Crystal record: Al2B2P3N (P3m1)

This crystal was built from AlBN2 (P3m1; itself made from AlN by substitution) by replacing 75% of the N by P in an ordered pattern. Its cell repeats the parent's along one axis only, so it is a superlattice, whose gap and energy can be far from those of a well-mixed alloy.

PBE: plane-wave DFT (VASP), gave the structure
PET-OMat-S: machine-learned potential, relaxed for itself

Computing times, on virtual CPUs of a shared server
Method | k-points | One run
PBE (VASP) | 15×15×4 | 3.1 min on 1 CPU
r2SCAN (VASP) | 15×15×4 | 5.3 min on 2 CPUs
PET-OMat-S | n/a | under 1 s on 1 CPU
One run is the wall time to compute the 8-atom cell from scratch, at fixed geometry with those k-points, plus any analysis of its bands, orbitals and charges, which differs between methods.

The density of states is a broadened average over interpolated bands, and can be 20% or more from the value at the Fermi level itself. The formation energy's elemental references include orthorhombic P.

Method | Formation energy (eV/atom) | Volume per atom (Å³) | Bulk modulus (GPa) | Density of states within 0.4 eV of E_F (states/eV per atom)
PBE | −0.415 | 13.70 | n/a | 0.08
PET-OMat-S | −0.439 | 13.59 | 122 | n/a

It has no band gap in PBE.

At 0 K, PET-OMat-S finds no imaginary vibration in a supercell of 32 atoms.

data_Al2B2P3N
_symmetry_space_group_name_H-M 'P3m1'
_symmetry_Int_Tables_number 156
_cell_length_a 3.333
_cell_length_b 3.333
_cell_length_c 11.398
_cell_angle_alpha 90
_cell_angle_beta 90
_cell_angle_gamma 120
loop_
_atom_site_label
_atom_site_fract_x
_atom_site_fract_y
_atom_site_fract_z
B1 0 0 0.4902
B2 0 0 0.0367
P1 0.3333 0.6667 0.435
P2 0.3333 0.6667 0.9716
N1 0 0 0.1758
P3 0 0 0.6644
Al1 0.3333 0.6667 0.2237
Al2 0.3333 0.6667 0.7626